Computed properties of BAl6As6Sb (R3m)

BAl6As6Sb was derived from GaAl6P6Sb (R3m; itself made from AlP by substitution) by replacing Ga by B, then replacing P by As.

The geometry is from r2SCAN (VASP, 520 eV cutoff) under symmetry constraints. Values from PBEsol (VASP) and the machine-learned potential MACE-MPA-0 follow a separate relaxation.

Computing times, on virtual CPUs of a shared Intel Xeon server
Method | k-points | One run
r2SCAN (VASP) | 10×10×10 | 3.6 min on 16 CPUs
PBEsol (VASP) | 10×10×10 | 3.8 min on 8 CPUs
MS-B86bl (VASP) | 10×10×10 | 6.6 min on 8 CPUs
HSE06 (VASP) | 5×5×5 | 76 min on 16 CPUs
MACE-MPA-0 | n/a | under 1 s on 1 CPU
One run is the wall time to compute the 14-atom cell from scratch, at fixed geometry with those k-points, plus any analysis of its bands, orbitals and charges, which differs between methods.

data_BAl6As6Sb
_symmetry_space_group_name_H-M 'R3m'
_symmetry_Int_Tables_number 160
_cell_length_a 3.985
_cell_length_b 3.985
_cell_length_c 68.825
_cell_angle_alpha 90
_cell_angle_beta 90
_cell_angle_gamma 120
loop_
_atom_site_label
_atom_site_fract_x
_atom_site_fract_y
_atom_site_fract_z
Al1 0 0 0.0016
Al2 0 0 0.716
Al3 0 0 0.4305
Al4 0 0 0.8511
Al5 0 0 0.5726
Al6 0 0 0.2871
As1 0 0 0.6804
As2 0 0 0.3948
As3 0 0 0.1093
As4 0 0 0.8155
As5 0 0 0.2514
As6 0 0 0.9659
B1 0 0 0.1395
Sb1 0 0 0.5341

B has 4 As at 2.08 to 2.39 Å.

Method | Formation energy (eV/atom) | Volume per atom (Å³) | Bulk modulus (GPa)
r2SCAN | −0.366 | 22.54 | n/a
PBEsol | −0.199 | 22.50 | n/a
MACE-MPA-0 | −0.243 | 22.95 | 77

It has no band gap in r2SCAN.

At 0 K, MACE-MPA-0 finds no imaginary vibration in a supercell of 56 atoms.